Relaxed structures: RbKNaP

In RbKNaP, every Na atom was replaced by Li, Ag, In or Cs. Each began in the structure of RbKNaP, and the atoms and the lattice relaxed within its symmetry.

RbKNaP (P63mc), relaxed in HSE06 (VASP):
{"group": "P6_3mc", "cell": {"a": 5.251, "c": 10.879}, "sites": [["K", "2b", "1/3", "2/3", 0.3233], ["Na", "2a", 0, 0, 0.1697], ["P", "2b", "1/3", "2/3", 0.6691], ["Rb", "2b", "1/3", "2/3", 0.0015]]}

RbKNaP (P63mc), relaxed in LDA (SIESTA):
{"group": "P6_3mc", "cell": {"a": 5.14, "c": 10.348}, "sites": [["K", "2b", "1/3", "2/3", 0.3275], ["Na", "2a", 0, 0, 0.1695], ["P", "2b", "1/3", "2/3", 0.6669], ["Rb", "2b", "1/3", "2/3", 0.9998]]}

RbKLiP (P63mc), relaxed in HSE06 (VASP):
{"group": "P6_3mc", "cell": {"a": 4.795, "c": 12.564}, "sites": [["K", "2b", "1/3", "2/3", 0.3045], ["Li", "2a", 0, 0, 0.1717], ["P", "2b", "1/3", "2/3", 0.6727], ["Rb", "2b", "1/3", "2/3", 0.0148]]}

RbKLiP (P63mc), relaxed in PBEsol (VASP):
{"group": "P6_3mc", "cell": {"a": 4.762, "c": 12.268}, "sites": [["K", "2b", "1/3", "2/3", 0.3071], ["Li", "2a", 0, 0, 0.1714], ["P", "2b", "1/3", "2/3", 0.6724], ["Rb", "2b", "1/3", "2/3", 0.0128]]}

RbKLiP (P63mc), relaxed in r2SCAN (VASP) (doubtful: it relaxed to a cell whose proportions differ from the given one's by over 8%):
{"group": "P6_3mc", "cell": {"a": 4.853, "c": 11.725}, "sites": [["K", "2b", "1/3", "2/3", 0.3132], ["Li", "2a", 0, 0, 0.1718], ["P", "2b", "1/3", "2/3", 0.6727], ["Rb", "2b", "1/3", "2/3", 0.0059]]}

RbKLiP (P63mc), relaxed in LDA (SIESTA) (doubtful: it relaxed to a cell whose proportions differ from the given one's by over 8%):
{"group": "P6_3mc", "cell": {"a": 4.763, "c": 11.089}, "sites": [["K", "2b", "1/3", "2/3", 0.3178], ["Li", "2a", 0, 0, 0.1713], ["P", "2b", "1/3", "2/3", 0.6715], ["Rb", "2b", "1/3", "2/3", 0.0032]]}

RbKCsP (P63mc), unstable to distortion according to a learned potential, relaxed in PBEsol (VASP):
{"group": "P6_3mc", "cell": {"a": 6.047, "c": 10.055}, "sites": [["Cs", "2a", 0, 0, 0.1859], ["K", "2b", "1/3", "2/3", 0.3361], ["P", "2b", "1/3", "2/3", 0.652], ["Rb", "2b", "1/3", "2/3", 0.9897]]}

RbKCsP (P63mc), unstable to distortion according to a learned potential, relaxed in r2SCAN (VASP):
{"group": "P6_3mc", "cell": {"a": 6.1, "c": 10.101}, "sites": [["Cs", "2a", 0, 0, 0.2011], ["K", "2b", "1/3", "2/3", 0.3298], ["P", "2b", "1/3", "2/3", 0.6454], ["Rb", "2b", "1/3", "2/3", 0.9874]]}

RbKCsP (P63mc), unstable to distortion according to a learned potential, relaxed in LDA (SIESTA):
{"group": "P6_3mc", "cell": {"a": 5.858, "c": 9.78}, "sites": [["Cs", "2a", 0, 0, 0.2029], ["K", "2b", "1/3", "2/3", 0.3275], ["P", "2b", "1/3", "2/3", 0.6451], ["Rb", "2b", "1/3", "2/3", 0.9882]]}

RbKInP (P63mc), held on the lattice of RbKNaP, relaxed in HSE06 (VASP):
{"group": "P6_3mc", "cell": {"a": 5.251, "c": 10.879}, "sites": [["In", "2a", 0, 0, 0.2076], ["K", "2b", "1/3", "2/3", 0.3295], ["P", "2b", "1/3", "2/3", 0.644], ["Rb", "2b", "1/3", "2/3", 0.9826]]}

RbKInP (P63mc), held on the lattice of RbKNaP, relaxed in PBEsol (VASP):
{"group": "P6_3mc", "cell": {"a": 5.225, "c": 10.658}, "sites": [["In", "2a", 0, 0, 0.203], ["K", "2b", "1/3", "2/3", 0.3296], ["P", "2b", "1/3", "2/3", 0.6475], ["Rb", "2b", "1/3", "2/3", 0.9836]]}

RbKInP (P63mc), held on the lattice of RbKNaP, relaxed in r2SCAN (VASP):
{"group": "P6_3mc", "cell": {"a": 5.245, "c": 10.802}, "sites": [["In", "2a", 0, 0, 0.209], ["K", "2b", "1/3", "2/3", 0.3291], ["P", "2b", "1/3", "2/3", 0.6441], ["Rb", "2b", "1/3", "2/3", 0.9816]]}

RbKInP (P63mc), held on the lattice of RbKNaP, relaxed in LDA (SIESTA):
{"group": "P6_3mc", "cell": {"a": 5.139, "c": 10.348}, "sites": [["In", "2a", 0, 0, 0.206], ["K", "2b", "1/3", "2/3", 0.3303], ["P", "2b", "1/3", "2/3", 0.6463], ["Rb", "2b", "1/3", "2/3", 0.981]]}
